Crystal record: SrRu2Ga5 (Immm)

This crystal was modelled from SrCo2Ga5 (Immm) by replacing Co by Ru.

How was it computed?
The geometry is from PBEsol (our DFT code, 420 eV cutoff) under symmetry constraints. Values from the hybrid HSE06 (our DFT code), the machine-learned potential PET-OMat-S and r2SCAN (our DFT code) follow a separate relaxation.

Computing times, on virtual CPUs of a shared AMD EPYC server
Method | k-points | One run
PBEsol (our DFT code) | 10×10×10 | 91 s on 1 CPU
TASK (VASP) | 10×10×10 | not given
r2SCAN (our DFT code) | 10×10×10 | 87 s on 1 CPU
HSE06 (our DFT code) | 8×8×8 | 43 s on 12 CPUs
HSE12s (our DFT code) | 8×8×8 | 83 s on 12 CPUs
PET-OMat-S | n/a | under 1 s on 1 CPU
One run is the wall time to compute the 8-atom cell from scratch, at fixed geometry with those k-points, plus any analysis of its bands, orbitals and charges, which differs between methods.

HSE06 tends to make a metal's bands too wide and its moments too large, so a GGA is often nearer to measurement. The density of states is a broadened average over interpolated bands, and can be 20% or more from the value at the Fermi level itself.

Where are the atoms?
The crystal is orthorhombic (Immm). Its primitive cell in extended XYZ format, in Å:
8
Lattice="-1.9576 3.5666 5.2048 1.9576 -3.5666 5.2048 1.9576 3.5666 -5.2048" pbc="T T T"
Ru 1.958 0 2.798
Ru 0 3.567 2.407
Ga 0 3.567 0
Ga 0 1.411 3.638
Ga 1.958 2.155 1.567
Ga 1.958 2.155 -1.567
Ga 0 1.411 6.771
Sr 0 0 0

What does the calculation predict?
Property | PBEsol | HSE06 | PET-OMat-S | r2SCAN
Formation energy (eV/atom) | −0.331 | −0.391 | −0.313 | −0.365
Volume per atom (Å³) | 18.17 | 18.65 | 19.26 | 18.60
Bulk modulus (GPa) | 78 | 75 | 61 | n/a
Density of states at E_F (states/eV per atom) | 0.49 | 0.41 | n/a | 0.50
Shear modulus (GPa) | 32 | 34 | 24 | n/a
Debye temperature from elasticity (K) | 266 | 275 | 231 | n/a

It has no band gap in PBEsol, and the states at the Fermi level are mainly Ru d and Ga p. It has none in HSE06 or HSE12s either.

What is known of its stability?
At 0 K, PBEsol finds no imaginary vibration at the zone centre, though r2SCAN finds it unstable, with imaginary vibration at the zone centre (down to 35i cm⁻¹).